Relaxed structures: WGeSi

A uniaxial stress strained WGeSi along [010]. Positive strain is tensile. Indices refer to the conventional cell of the ordered crystal (Ibam). On the tetragonal axes of the simpler crystal in which Si and Ge aren't told apart, [010] is of the type <110>. The atoms and the rest of the lattice relaxed, so that the only stress is the imposed one.

WGeSi (Ibam), relaxed in r2SCAN (VASP):
{"group": "Ibam", "cell": {"a": 7.986, "b": 9.267, "c": 4.619}, "sites": [["Ge", "8j", 0.0879, 0.1274, 0], ["Si", "8j", 0.0843, 0.3784, 0.5], ["W", "8j", 0.2441, 0.3755, 0]]}

WGeSi (Ibam), -2.4% uniaxial strain along [010], relaxed in r2SCAN (VASP):
{"group": "Ibam", "cell": {"a": 8.021, "b": 9.045, "c": 4.632}, "sites": [["Ge", "8j", 0.0874, 0.127, 0.5], ["Si", "8j", 0.0843, 0.3778, 0], ["W", "8j", 0.2446, 0.3754, 0.5]]}

WGeSi (Ibam), -2.4% uniaxial strain along [010], relaxed in PBEsol (VASP):
{"group": "Ibam", "cell": {"a": 8.04, "b": 9.007, "c": 4.612}, "sites": [["Ge", "8j", 0.0869, 0.1268, 0.5], ["Si", "8j", 0.0838, 0.3775, 0], ["W", "8j", 0.2446, 0.3754, 0.5]]}

WGeSi (Ibam), -1.2% uniaxial strain along [010], relaxed in r2SCAN (VASP):
{"group": "Ibam", "cell": {"a": 8.003, "b": 9.156, "c": 4.625}, "sites": [["Ge", "8j", 0.0877, 0.1272, 0.5], ["Si", "8j", 0.0843, 0.3781, 0], ["W", "8j", 0.2444, 0.3754, 0.5]]}

WGeSi (Ibam), -1.2% uniaxial strain along [010], relaxed in PBEsol (VASP):
{"group": "Ibam", "cell": {"a": 8.018, "b": 9.117, "c": 4.606}, "sites": [["Ge", "8j", 0.0872, 0.1269, 0.5], ["Si", "8j", 0.0839, 0.3778, 0], ["W", "8j", 0.2445, 0.3754, 0.5]]}

WGeSi (Ibam), +1.2% uniaxial strain along [010], relaxed in r2SCAN (VASP):
{"group": "Ibam", "cell": {"a": 7.972, "b": 9.379, "c": 4.613}, "sites": [["Ge", "8j", 0.088, 0.1276, 0], ["Si", "8j", 0.0843, 0.3787, 0.5], ["W", "8j", 0.2439, 0.3755, 0]]}

WGeSi (Ibam), +1.2% uniaxial strain along [010], relaxed in PBEsol (VASP):
{"group": "Ibam", "cell": {"a": 7.984, "b": 9.339, "c": 4.594}, "sites": [["Ge", "8j", 0.0875, 0.1274, 0], ["Si", "8j", 0.0839, 0.3784, 0.5], ["W", "8j", 0.2441, 0.3755, 0]]}

WGeSi (Ibam), +2.4% uniaxial strain along [010], relaxed in r2SCAN (VASP):
{"group": "Ibam", "cell": {"a": 7.96, "b": 9.49, "c": 4.608}, "sites": [["Ge", "8j", 0.0882, 0.1279, 0], ["Si", "8j", 0.0842, 0.3792, 0.5], ["W", "8j", 0.2437, 0.3756, 0]]}

WGeSi (Ibam), +2.4% uniaxial strain along [010], relaxed in PBEsol (VASP):
{"group": "Ibam", "cell": {"a": 7.97, "b": 9.45, "c": 4.589}, "sites": [["Ge", "8j", 0.0876, 0.1277, 0], ["Si", "8j", 0.0838, 0.3788, 0.5], ["W", "8j", 0.2439, 0.3755, 0]]}

WGeSi (Ibam), +2.4% uniaxial strain along [010], other dimensions held, relaxed in r2SCAN (VASP):
{"group": "Ibam", "cell": {"a": 7.987, "b": 9.49, "c": 4.619}, "sites": [["Ge", "8j", 0.0883, 0.1279, 0], ["Si", "8j", 0.0843, 0.3792, 0.5], ["W", "8j", 0.2436, 0.3756, 0]]}

WGeSi (Ibam), +2.4% uniaxial strain along [010], other dimensions held, relaxed in PBEsol (VASP):
{"group": "Ibam", "cell": {"a": 8.0, "b": 9.45, "c": 4.6}, "sites": [["Ge", "8j", 0.0878, 0.1276, 0], ["Si", "8j", 0.0839, 0.3788, 0.5], ["W", "8j", 0.2437, 0.3756, 0]]}
